Relaxed structures: Hf2Zn3In

One point defect at a time was put into Hf2Zn3In: Zn vacancy (next to 6 Hf, 3 In and 2 Zn); Hf-on-In antisite; In-on-Hf antisite (next to 2 Hf, 2 In and 10 Zn). The perfect cell has 36 atoms. Its lattice was held, and the atoms relaxed.

A neutral Zn vacancy (next to 6 Hf, 3 In and 2 Zn) in Hf2Zn3In (Fmmm), 36-atom cell, relaxed in r2SCAN:
{"group": "Fmm2", "cell": {"a": 8.83, "b": 18.962, "c": 15.291}, "sites": [["Hf", "8b", 0.25, 0.25, 0.4121], ["Hf", "8c", 0, 0.0807, 0.6656], ["Hf", "8c", 0, 0.0835, 0.1684], ["Hf", "8c", 0, 0.2465, 0.1704], ["Hf", "16e", 0.2498, 0.0834, 0.417], ["In", "4a", 0, 0, 0.003], ["In", "4a", 0, 0, 0.3422], ["In", "8c", 0, 0.1643, 0.8326], ["In", "8c", 0, 0.1728, 0.5019], ["Zn", "4a", 0, 0, 0.8285], ["Zn", "8c", 0, 0.1629, 0.3299], ["Zn", "8c", 0, 0.1697, 0.0059], ["Zn", "8d", 0.2289, 0, 0.5808], ["Zn", "8d", 0.2462, 0, 0.7459], ["Zn", "16e", 0.243, 0.1679, 0.2463], ["Zn", "16e", 0.244, 0.1571, 0.0853]]}

A neutral Zn vacancy (next to 6 Hf, 3 In and 2 Zn) in Hf2Zn3In (Fmmm), 36-atom cell, relaxed in PBEsol:
{"group": "Fmm2", "cell": {"a": 8.785, "b": 18.793, "c": 15.21}, "sites": [["Hf", "8b", 0.25, 0.25, 0.4134], ["Hf", "8c", 0, 0.0807, 0.6659], ["Hf", "8c", 0, 0.0838, 0.1685], ["Hf", "8c", 0, 0.2466, 0.1693], ["Hf", "16e", 0.2497, 0.0834, 0.9168], ["In", "4a", 0, 0, 0.0033], ["In", "4a", 0, 0, 0.3427], ["In", "8c", 0, 0.1647, 0.8325], ["In", "8c", 0, 0.1718, 0.5017], ["Zn", "4a", 0, 0, 0.8287], ["Zn", "8c", 0, 0.1634, 0.3298], ["Zn", "8c", 0, 0.1693, 0.0056], ["Zn", "8d", 0.2277, 0, 0.5801], ["Zn", "8d", 0.2465, 0, 0.7458], ["Zn", "16e", 0.243, 0.1683, 0.2466], ["Zn", "16e", 0.2439, 0.1583, 0.0854]]}

A neutral Hf-on-In antisite in Hf2Zn3In (Fmmm), 36-atom cell, relaxed in r2SCAN:
{"group": "Fmm2", "cell": {"a": 8.83, "b": 18.962, "c": 15.291}, "sites": [["Hf", "4a", 0, 0, 0.3318], ["Hf", "8b", 0.25, 0.25, 0.4151], ["Hf", "8c", 0, 0.0807, 0.6656], ["Hf", "8c", 0, 0.0844, 0.1697], ["Hf", "8c", 0, 0.2479, 0.1676], ["Hf", "16e", 0.2432, 0.0831, 0.4158], ["In", "4a", 0, 0, 0], ["In", "8c", 0, 0.1622, 0.8327], ["In", "8c", 0, 0.1721, 0.5011], ["Zn", "4a", 0, 0, 0.5049], ["Zn", "4a", 0, 0, 0.8275], ["Zn", "8c", 0, 0.1637, 0.3286], ["Zn", "8c", 0, 0.1678, 0.0054], ["Zn", "8d", 0.2414, 0, 0.747], ["Zn", "8d", 0.2417, 0, 0.5864], ["Zn", "16e", 0.2423, 0.1723, 0.2472], ["Zn", "16e", 0.243, 0.1596, 0.0864]]}

A neutral Hf-on-In antisite in Hf2Zn3In (Fmmm), 36-atom cell, relaxed in PBEsol:
{"group": "Fmm2", "cell": {"a": 8.785, "b": 18.793, "c": 15.21}, "sites": [["Hf", "4a", 0, 0, 0.3319], ["Hf", "8b", 0.25, 0.25, 0.4156], ["Hf", "8c", 0, 0.0808, 0.6658], ["Hf", "8c", 0, 0.0844, 0.1705], ["Hf", "8c", 0, 0.2478, 0.1671], ["Hf", "16e", 0.2423, 0.083, 0.4151], ["In", "4a", 0, 0, 0], ["In", "8c", 0, 0.1625, 0.8328], ["In", "8c", 0, 0.1722, 0.5013], ["Zn", "4a", 0, 0, 0.5052], ["Zn", "4a", 0, 0, 0.8279], ["Zn", "8c", 0, 0.165, 0.3287], ["Zn", "8c", 0, 0.1672, 0.0053], ["Zn", "8d", 0.2411, 0, 0.7468], ["Zn", "8d", 0.2422, 0, 0.5861], ["Zn", "16e", 0.2427, 0.1728, 0.2472], ["Zn", "16e", 0.2429, 0.1589, 0.0864]]}

A neutral In-on-Hf antisite (next to 2 Hf, 2 In and 10 Zn) in Hf2Zn3In (Fmmm), 36-atom cell, relaxed in r2SCAN:
{"group": "Fmm2", "cell": {"a": 8.83, "b": 15.291, "c": 18.962}, "sites": [["Hf", "4a", 0, 0, 0.251], ["Hf", "4a", 0, 0, 0.415], ["Hf", "4a", 0, 0, 0.5859], ["Hf", "4a", 0, 0, 0.7493], ["Hf", "4a", 0, 0, 0.9184], ["Hf", "8b", 0.25, 0.25, 0.083], ["Hf", "8b", 0.25, 0.25, 0.2486], ["Hf", "8b", 0.25, 0.25, 0.418], ["In", "4a", 0, 0, 0.0818], ["In", "8c", 0, 0.165, 0.5015], ["In", "8c", 0, 0.1664, 0.8326], ["In", "8c", 0, 0.1666, 0.1644], ["Zn", "8c", 0, 0.1614, 0.3351], ["Zn", "8c", 0, 0.1615, 0.6659], ["Zn", "8c", 0, 0.1633, 0.0002], ["Zn", "16e", 0.2404, 0.0815, 0.6735], ["Zn", "16e", 0.2426, 0.0807, 0.3328], ["Zn", "16e", 0.2441, 0.0811, 0.9938]]}

A neutral In-on-Hf antisite (next to 2 Hf, 2 In and 10 Zn) in Hf2Zn3In (Fmmm), 36-atom cell, relaxed in PBEsol:
{"group": "Fmm2", "cell": {"a": 8.785, "b": 15.21, "c": 18.793}, "sites": [["Hf", "4a", 0, 0, 0.2511], ["Hf", "4a", 0, 0, 0.415], ["Hf", "4a", 0, 0, 0.5858], ["Hf", "4a", 0, 0, 0.7493], ["Hf", "4a", 0, 0, 0.9184], ["Hf", "8b", 0.25, 0.25, 0.083], ["Hf", "8b", 0.25, 0.25, 0.2487], ["Hf", "8b", 0.25, 0.25, 0.4179], ["In", "4a", 0, 0, 0.082], ["In", "8c", 0, 0.1651, 0.5016], ["In", "8c", 0, 0.1664, 0.8327], ["In", "8c", 0, 0.1668, 0.1648], ["Zn", "8c", 0, 0.1615, 0.3349], ["Zn", "8c", 0, 0.1615, 0.6655], ["Zn", "8c", 0, 0.1634, 0.9998], ["Zn", "16e", 0.2406, 0.0815, 0.6735], ["Zn", "16e", 0.2427, 0.0807, 0.3328], ["Zn", "16e", 0.2442, 0.0812, 0.9937]]}
